Relaxed structures: LiLaRu2O6

Hydrostatic pressure was applied to LiLaRu2O6. The atoms and the lattice relaxed at each pressure.

LiLaRu2O6 (P4/mmm), at 5 GPa, spin-polarized, relaxed in PBE (VASP):
{"group": "P4/mmm", "cell": {"a": 3.922, "c": 7.649}, "sites": [["La", "1c", 0.5, 0.5, 0], ["Li", "1d", 0.5, 0.5, 0.5], ["O", "1a", 0, 0, 0], ["O", "1b", 0, 0, 0.5], ["O", "4i", 0, 0.5, 0.2268], ["Ru", "2g", 0, 0, 0.2595]]}

LiLaRu2O6 (P4/mmm), at 10 GPa, spin-polarized, relaxed in PBE (VASP):
{"group": "P4/mmm", "cell": {"a": 3.89, "c": 7.597}, "sites": [["La", "1c", 0.5, 0.5, 0], ["Li", "1d", 0.5, 0.5, 0.5], ["O", "1a", 0, 0, 0], ["O", "1b", 0, 0, 0.5], ["O", "4i", 0, 0.5, 0.2278], ["Ru", "2g", 0, 0, 0.2595]]}

LiLaRu2O6 (P4/mmm), at 20 GPa, spin-polarized, relaxed in PBE (VASP):
{"group": "P4/mmm", "cell": {"a": 3.833, "c": 7.508}, "sites": [["La", "1c", 0.5, 0.5, 0], ["Li", "1d", 0.5, 0.5, 0.5], ["O", "1a", 0, 0, 0], ["O", "1b", 0, 0, 0.5], ["O", "4i", 0, 0.5, 0.2296], ["Ru", "2g", 0, 0, 0.2596]]}
